Relaxed structures: Li3PS4

In Li3PS4, a fraction x of the S atoms was replaced by Se. Every composition used one cell of 8 atoms with 4 of these sites, and the atoms and the lattice relaxed.

Li3PS4 (I-42m), relaxed in PBE (GPAW):
{"group": "I-42m", "cell": {"a": 5.594, "c": 10.221}, "sites": [["Li", "2b", 0, 0, 0.5], ["Li", "4d", 0, 0.5, 0.25], ["P", "2a", 0, 0, 0], ["S", "8i", 0.2136, 0.2136, 0.1169]]}

Li3PSe2S2 (Fmm2), relaxed in PBE (GPAW):
{"group": "Fmm2", "cell": {"a": 8.166, "b": 8.205, "c": 10.371}, "sites": [["Li", "4a", 0, 0, 0.5125], ["Li", "8b", 0.25, 0.25, 0.2397], ["P", "4a", 0, 0, 0.0053], ["S", "8d", 0.2079, 0, 0.1203], ["Se", "8c", 0, 0.2223, 0.8811]]}
